Monoclinic Mn3CuP4O16 from first principles

The starting structure is Materials Project mp-756349.

Method
VASP relaxed the atoms and the lattice in PBE+U, with PBE PAW potentials (O, P, Mn_pv, Cu), a 520 eV cutoff, Gaussian smearing of 0.05 eV, U = 3.9 eV on Mn d and 5×4×2 k-points along the computed cell's own vectors. r2SCAN was run once at that geometry, with no U, from the same starting spins. The spins are collinear and spin–orbit coupling is left out, so no moment has an orbital part. An atom's moment is the part within a sphere round it, so the atoms' moments needn't add up to the cell's. In a test, such moments on V to Ni lay typically 0.2 to 0.4 μB from measured ordered moments. In a test, a search of spin orders like the one below ended with antiparallel spins for three in four known antiferromagnets, and with parallel ones for seven in eight ferromagnets.

Computing times, on virtual CPUs of a shared server
Method | k-points | Work | Runs | Total CPU time
PBE+U (VASP) | 5×4×2 | 1 cell of 24 atoms, relaxed | 6 | 3.1 h
r2SCAN (VASP) | 5×4×2 | 1 cell of 24 atoms, fixed geometry | 1 | 95 min
A total includes any relaxation, mostly from another method's geometry, and further runs for band edges, spin states, other properties or references, whose cells and meshes can differ.

In a metal, r2SCAN tends to overstate moments. The PBE+U formation energy is against the pure elements, each relaxed by the same method but with no U on Mn. It includes the fitted corrections of Wang et al. (2021) that the Materials Project uses: −0.687 eV for each O and −1.668 eV for each Mn. In a test on known compounds, such values lay typically 0.05 eV per atom from measured enthalpies, and over 0.18 in one case of ten. It doesn't show whether the crystal is stable against other compounds.

Structure
The crystal is monoclinic, Pm (No. 6), with a = 5.018 Å, b = 6.059 Å, c = 9.979 Å, β = 91.7°. These and the sites are of the conventional cell, and the computed one has 24 atoms.

Element | Site | Position | Spin moment in PBE+U (μB) | Spin moment in r2SCAN (μB)
O | 1b | 0.8814, 1/2, 0.5446 | −0.02 | 0.00
O | 2c | 0.7714, 0.3050, 0.3234 | 0.00 | −0.01
O | 1a | 0.7701, 0, 0.6310 | −0.03 | −0.01
O | 1a | 0.7224, 0, 0.1355 | 0.02 | 0.04
O | 2c | 0.7325, 0.3010, 0.8286 | −0.01 | 0.01
O | 1b | 0.6439, 1/2, 0.0499 | −0.04 | −0.01
O | 1a | 0.3809, 0, 0.9503 | −0.02 | 0.01
O | 2c | 0.2793, 0.2042, 0.1651 | −0.04 | −0.02
O | 1b | 0.2868, 1/2, 0.8716 | −0.02 | 0.00
O | 1b | 0.2285, 1/2, 0.3671 | −0.03 | −0.01
O | 2c | 0.2235, 0.1980, 0.6741 | 0.00 | 0.01
O | 1a | 0.1068, 0, 0.4531 | 0.00 | 0.00
P | 1b | 0.9289, 1/2, 0.3926 | 0.01 | 0.02
P | 1b | 0.5921, 1/2, 0.8972 | 0.02 | 0.02
P | 1a | 0.4164, 0, 0.1049 | 0.01 | 0.01
P | 1a | 0.0719, 0, 0.6064 | 0.01 | 0.02
Mn | 1a | 0.5866, 0, 0.7947 | 3.90 | 3.75
Mn | 1b | 0.4199, 1/2, 0.2020 | 3.88 | 3.69
Mn | 1b | 0.0883, 1/2, 0.7070 | 3.91 | 3.77
Cu | 1a | 0.8615, 0, 0.3098 | 0.10 | 0.27

Results
Net spin moment of the 24-atom cell: PBE+U gives 12.00 μB, r2SCAN gives 12.00 μB
Formation energy: PBE+U gives −2.301 eV/atom
Volume: PBE+U gives 12.64 Å³ per atom

In PBE+U the state given has parallel spins, and no gap or one of under 0.1 eV. Its spins started with sizes of 5 μB on Mn and 1 μB on Cu. The crystal was first relaxed from a start with parallel spins, and two other patterns of signs were then tried at that geometry. The first state is the one given. The nearest other had antiparallel spins that don't cancel, with a net moment of 3.83 μB for this cell, and lay within 1 meV per atom of Mn of it, above or below. So small a difference leaves the true order open. The relaxation kept the symmetry of the atoms and their starting spins. Any distortions of under 0.02 Å were then averaged out.